Crystal record: Mo2IrCu2Pt3 (Pmm2)

This crystal was derived from Mo2IrCo2Pt3 (Pmm2; itself made from MoPt by substitution) by replacing Co by Cu.

r2SCAN: meta-GGA DFT (our DFT code), gave the structure
HSE06: hybrid DFT (our DFT code), relaxed for itself
PBEsol: plane-wave DFT (our DFT code), relaxed for itself
PET-OMat-S: machine-learned potential, relaxed for itself

Computing times, on virtual CPUs of a shared AMD EPYC server
Method | k-points | One run
r2SCAN (our DFT code) | 15×9×4 | 3.3 min on 1 CPU
PBEsol (our DFT code) | 15×9×4 | 1.9 min on 1 CPU
v2-sregTM (VASP) | 15×9×4 | not given
r2SCAN (our DFT code, second run) | 15×9×4 | 1.7 min on 1 CPU
HSE06 (our DFT code) | 12×7×3 | 95 s on 6 CPUs
PET-OMat-S | n/a | under 1 s on 1 CPU
One run is the wall time to compute the 8-atom cell from scratch, at fixed geometry with those k-points, plus any analysis of its bands, orbitals and charges, which differs between methods.

HSE06 tends to make a metal's bands too wide and its moments too large, so a GGA is often nearer to measurement. The density of states is a broadened average over interpolated bands, and can be 20% or more from the value at the Fermi level itself.

The crystal is orthorhombic (Pmm2). Its primitive cell in JSON:
{"lattice_angstrom": [[2.7219, 0.0, 0.0], [0.0, 4.3945, 0.0], [0.0, 0.0, 9.6071]], "species": ["Cu", "Cu", "Mo", "Mo", "Ir", "Pt", "Pt", "Pt"], "fractional": [[0.0, 0.5, 0.5806], [0.0, 0.5, 0.0901], [0.0, 0.0, 0.9199], [0.0, 0.0, 0.4188], [0.5, 0.5, 0.3359], [0.5, 0.0, 0.6603], [0.5, 0.5, 0.8348], [0.5, 0.0, 0.1598]]}

At 0 K, PBEsol finds no imaginary vibration at the zone centre.

Property | r2SCAN | HSE06 | PBEsol | PET-OMat-S
Formation energy (eV/atom) | −0.129 | −0.122 | −0.124 | −0.138
Volume per atom (Å³) | 14.36 | 14.26 | 14.14 | 14.60
Bulk modulus (GPa) | 261 | n/a | 272 | 231
Density of states at E_F (states/eV per atom) | 0.84 | 0.64 | 0.87 | n/a
Shear modulus (GPa) | 82 | n/a | 89 | 80
Debye temperature from elasticity (K) | 313 | n/a | 325 | 309
Highest phonon at Γ (cm⁻¹) | n/a | n/a | 234 | 226

It has no band gap in r2SCAN. It has none in HSE06 either.